Relaxed structures: Ta2WMo2

Biaxial strain was applied to Ta2WMo2 in the (001) plane. Positive strain is tensile. Indices refer to the conventional cell of the ordered crystal (Fmmm). The atoms and the rest of the lattice relaxed, so that the only stress is the imposed one.

Ta2WMo2 (Fmmm), relaxed in rSCAN (VASP):
{"group": "Fmmm", "cell": {"a": 3.189, "b": 4.591, "c": 22.554}, "sites": [["Mo", "8i", 0, 0, 0.096], ["Ta", "8i", 0, 0, 0.3033], ["W", "4b", 0, 0, 0.5]]}

Ta2WMo2 (Fmmm), -1.5% biaxial strain in the (001) plane, relaxed in PBEsol (VASP):
{"group": "Fmmm", "cell": {"a": 3.127, "b": 4.498, "c": 22.764}, "sites": [["Mo", "8i", 0, 0, 0.0965], ["Ta", "8i", 0, 0, 0.3031], ["W", "4b", 0, 0, 0.5]]}

Ta2WMo2 (Fmmm), -1.5% biaxial strain in the (001) plane, relaxed in rSCAN (VASP):
{"group": "Fmmm", "cell": {"a": 3.141, "b": 4.522, "c": 22.881}, "sites": [["Mo", "8i", 0, 0, 0.096], ["Ta", "8i", 0, 0, 0.3033], ["W", "4b", 0, 0, 0.5]]}

Ta2WMo2 (Fmmm), +1.5% biaxial strain in the (001) plane, relaxed in PBEsol (VASP):
{"group": "Fmmm", "cell": {"a": 3.222, "b": 4.635, "c": 22.118}, "sites": [["Mo", "8i", 0, 0, 0.0967], ["Ta", "8i", 0, 0, 0.303], ["W", "4b", 0, 0, 0.5]]}

Ta2WMo2 (Fmmm), +1.5% biaxial strain in the (001) plane, relaxed in rSCAN (VASP):
{"group": "Fmmm", "cell": {"a": 3.237, "b": 4.66, "c": 22.216}, "sites": [["Mo", "8i", 0, 0, 0.0962], ["Ta", "8i", 0, 0, 0.3032], ["W", "4b", 0, 0, 0.5]]}

Ta2WMo2 (Fmmm), +3% biaxial strain in the (001) plane, relaxed in PBEsol (VASP):
{"group": "Fmmm", "cell": {"a": 3.27, "b": 4.703, "c": 21.808}, "sites": [["Mo", "8i", 0, 0, 0.0967], ["Ta", "8i", 0, 0, 0.303], ["W", "4b", 0, 0, 0.5]]}

Ta2WMo2 (Fmmm), +3% biaxial strain in the (001) plane, relaxed in rSCAN (VASP):
{"group": "Fmmm", "cell": {"a": 3.285, "b": 4.729, "c": 21.89}, "sites": [["Mo", "8i", 0, 0, 0.0962], ["Ta", "8i", 0, 0, 0.3032], ["W", "4b", 0, 0, 0.5]]}

Ta2WMo2 (Fmmm), +3% biaxial strain in the (001) plane, other dimensions held, relaxed in PBEsol (VASP):
{"group": "Fmmm", "cell": {"a": 3.27, "b": 4.703, "c": 22.437}, "sites": [["Mo", "8i", 0, 0, 0.0962], ["Ta", "8i", 0, 0, 0.3033], ["W", "4b", 0, 0, 0.5]]}

Ta2WMo2 (Fmmm), +3% biaxial strain in the (001) plane, other dimensions held, relaxed in rSCAN (VASP):
{"group": "Fmmm", "cell": {"a": 3.285, "b": 4.729, "c": 22.554}, "sites": [["Mo", "8i", 0, 0, 0.0957], ["Ta", "8i", 0, 0, 0.3036], ["W", "4b", 0, 0, 0.5]]}
